Relaxed structures: YS

Hydrostatic pressure was applied to YS. The atoms and the lattice relaxed at each pressure.

YS (Fm-3m), at 1.5 GPa, relaxed in WC (Quantum ESPRESSO):
{"group": "Fm-3m", "cell": {"a": 5.445}, "sites": [["S", "4a", 0, 0, 0], ["Y", "4b", 0, 0, 0.5]]}

YS (Fm-3m), at 3 GPa, relaxed in PBEsol (VASP):
{"group": "Fm-3m", "cell": {"a": 5.408}, "sites": [["S", "4a", 0, 0, 0], ["Y", "4b", 0, 0, 0.5]]}

YS (Fm-3m), at 3 GPa, relaxed in WC (Quantum ESPRESSO):
{"group": "Fm-3m", "cell": {"a": 5.421}, "sites": [["S", "4a", 0, 0, 0], ["Y", "4b", 0, 0, 0.5]]}

YS (Fm-3m), at 4.5 GPa, relaxed in PBEsol (VASP):
{"group": "Fm-3m", "cell": {"a": 5.386}, "sites": [["S", "4a", 0, 0, 0], ["Y", "4b", 0, 0, 0.5]]}

YS (Fm-3m), at 4.5 GPa, relaxed in WC (Quantum ESPRESSO):
{"group": "Fm-3m", "cell": {"a": 5.399}, "sites": [["S", "4a", 0, 0, 0], ["Y", "4b", 0, 0, 0.5]]}

YS (Fm-3m), at 6 GPa, relaxed in PBEsol (VASP):
{"group": "Fm-3m", "cell": {"a": 5.364}, "sites": [["S", "4a", 0, 0, 0], ["Y", "4b", 0, 0, 0.5]]}

YS (Fm-3m), at 6 GPa, relaxed in WC (Quantum ESPRESSO):
{"group": "Fm-3m", "cell": {"a": 5.377}, "sites": [["S", "4a", 0, 0, 0], ["Y", "4b", 0, 0, 0.5]]}
